Relaxed structures: NbMo3SSe7

One point defect at a time was put into NbMo3SSe7: Mo vacancy (site 2 of 3); Cu interstitial. The perfect cell has 36 atoms. Its lattice was held, and the atoms relaxed.

NbMo3SSe7 (P3m1), relaxed in r2SCAN+rVV10:
{"group": "P3m1", "cell": {"a": 3.327, "c": 25.915}, "sites": [["Mo", "1b", "1/3", "2/3", 0.3747], ["Mo", "1b", "1/3", "2/3", 0.8788], ["Mo", "1c", "2/3", "1/3", 0.6263], ["Nb", "1c", "2/3", "1/3", 0.1224], ["S", "1c", "2/3", "1/3", 0.9364], ["Se", "1b", "1/3", "2/3", 0.0564], ["Se", "1b", "1/3", "2/3", 0.1885], ["Se", "1b", "1/3", "2/3", 0.5626], ["Se", "1b", "1/3", "2/3", 0.6899], ["Se", "1c", "2/3", "1/3", 0.3111], ["Se", "1c", "2/3", "1/3", 0.4384], ["Se", "1c", "2/3", "1/3", 0.8146]]}

NbMo3SSe7 (P3m1), relaxed in rVV10:
{"group": "P3m1", "cell": {"a": 3.374, "c": 25.991}, "sites": [["Mo", "1b", "1/3", "2/3", 0.1211], ["Mo", "1b", "1/3", "2/3", 0.6252], ["Mo", "1c", "2/3", "1/3", 0.3735], ["Nb", "1c", "2/3", "1/3", 0.8778], ["S", "1c", "2/3", "1/3", 0.063], ["Se", "1b", "1/3", "2/3", 0.3089], ["Se", "1b", "1/3", "2/3", 0.4382], ["Se", "1b", "1/3", "2/3", 0.8107], ["Se", "1b", "1/3", "2/3", 0.9448], ["Se", "1c", "2/3", "1/3", 0.1864], ["Se", "1c", "2/3", "1/3", 0.5605], ["Se", "1c", "2/3", "1/3", 0.6898]]}

A neutral Mo vacancy (site 2 of 3) in NbMo3SSe7 (P3m1), 36-atom cell, relaxed in r2SCAN+rVV10:
{"group": "P31m", "cell": {"a": 5.762, "c": 25.915}, "sites": [["Mo", "1a", 0, 0, 0.6265], ["Mo", "2b", "1/3", "2/3", 0.1134], ["Mo", "2b", "1/3", "2/3", 0.6265], ["Mo", "3c", 0, 0.333, 0.3742], ["Nb", "3c", 0, 0.3334, 0.8786], ["S", "3c", 0, 0.3393, 0.0627], ["Se", "1a", 0, 0, 0.3101], ["Se", "1a", 0, 0, 0.4378], ["Se", "1a", 0, 0, 0.8126], ["Se", "1a", 0, 0, 0.9447], ["Se", "2b", "1/3", "2/3", 0.3106], ["Se", "2b", "1/3", "2/3", 0.4378], ["Se", "2b", "1/3", "2/3", 0.8126], ["Se", "2b", "1/3", "2/3", 0.9448], ["Se", "3c", 0, 0.3333, 0.5628], ["Se", "3c", 0, 0.3333, 0.6901], ["Se", "3c", 0, 0.378, 0.1834]]}

A neutral Mo vacancy (site 2 of 3) in NbMo3SSe7 (P3m1), 36-atom cell, relaxed in rVV10:
{"group": "P31m", "cell": {"a": 5.844, "c": 25.991}, "sites": [["Mo", "1a", 0, 0, 0.3739], ["Mo", "2b", "1/3", "2/3", 0.3739], ["Mo", "2b", "1/3", "2/3", 0.8864], ["Mo", "3c", 0, 0.6669, 0.626], ["Nb", "3c", 0, 0.6668, 0.1211], ["S", "3c", 0, 0.6611, 0.9373], ["Se", "1a", 0, 0, 0.054], ["Se", "1a", 0, 0, 0.1882], ["Se", "1a", 0, 0, 0.5614], ["Se", "1a", 0, 0, 0.6911], ["Se", "2b", "1/3", "2/3", 0.054], ["Se", "2b", "1/3", "2/3", 0.1881], ["Se", "2b", "1/3", "2/3", 0.5614], ["Se", "2b", "1/3", "2/3", 0.6906], ["Se", "3c", 0, 0.6323, 0.8156], ["Se", "3c", 0, 0.6667, 0.3092], ["Se", "3c", 0, 0.6667, 0.4386]]}

A neutral Cu interstitial in NbMo3SSe7 (P3m1), 36-atom cell, relaxed in r2SCAN+rVV10:
{"group": "P31m", "cell": {"a": 5.762, "c": 25.915}, "sites": [["Cu", "1a", 0, 0, 0.0244], ["Mo", "1a", 0, 0, 0.1269], ["Mo", "1a", 0, 0, 0.6253], ["Mo", "2b", "1/3", "2/3", 0.1274], ["Mo", "2b", "1/3", "2/3", 0.6254], ["Mo", "3c", 0, 0.3333, 0.3765], ["Nb", "3c", 0, 0.3389, 0.8731], ["S", "3c", 0, 0.3429, 0.0689], ["Se", "1a", 0, 0, 0.313], ["Se", "1a", 0, 0, 0.4402], ["Se", "1a", 0, 0, 0.8086], ["Se", "1a", 0, 0, 0.937], ["Se", "2b", "1/3", "2/3", 0.3129], ["Se", "2b", "1/3", "2/3", 0.4402], ["Se", "2b", "1/3", "2/3", 0.8071], ["Se", "2b", "1/3", "2/3", 0.94], ["Se", "3c", 0, 0.3321, 0.1912], ["Se", "3c", 0, 0.3331, 0.689], ["Se", "3c", 0, 0.3334, 0.5618]]}

A neutral Cu interstitial in NbMo3SSe7 (P3m1), 36-atom cell, relaxed in rVV10:
{"group": "P31m", "cell": {"a": 5.844, "c": 25.991}, "sites": [["Cu", "1a", 0, 0, 0.9755], ["Mo", "1a", 0, 0, 0.3755], ["Mo", "1a", 0, 0, 0.8719], ["Mo", "2b", "1/3", "2/3", 0.3754], ["Mo", "2b", "1/3", "2/3", 0.8714], ["Mo", "3c", 0, 0.6667, 0.6232], ["Nb", "3c", 0, 0.6602, 0.1277], ["S", "3c", 0, 0.6557, 0.9304], ["Se", "1a", 0, 0, 0.0635], ["Se", "1a", 0, 0, 0.193], ["Se", "1a", 0, 0, 0.5586], ["Se", "1a", 0, 0, 0.6876], ["Se", "2b", "1/3", "2/3", 0.0597], ["Se", "2b", "1/3", "2/3", 0.1947], ["Se", "2b", "1/3", "2/3", 0.5586], ["Se", "2b", "1/3", "2/3", 0.6877], ["Se", "3c", 0, 0.6666, 0.4399], ["Se", "3c", 0, 0.6669, 0.3109], ["Se", "3c", 0, 0.6681, 0.8066]]}
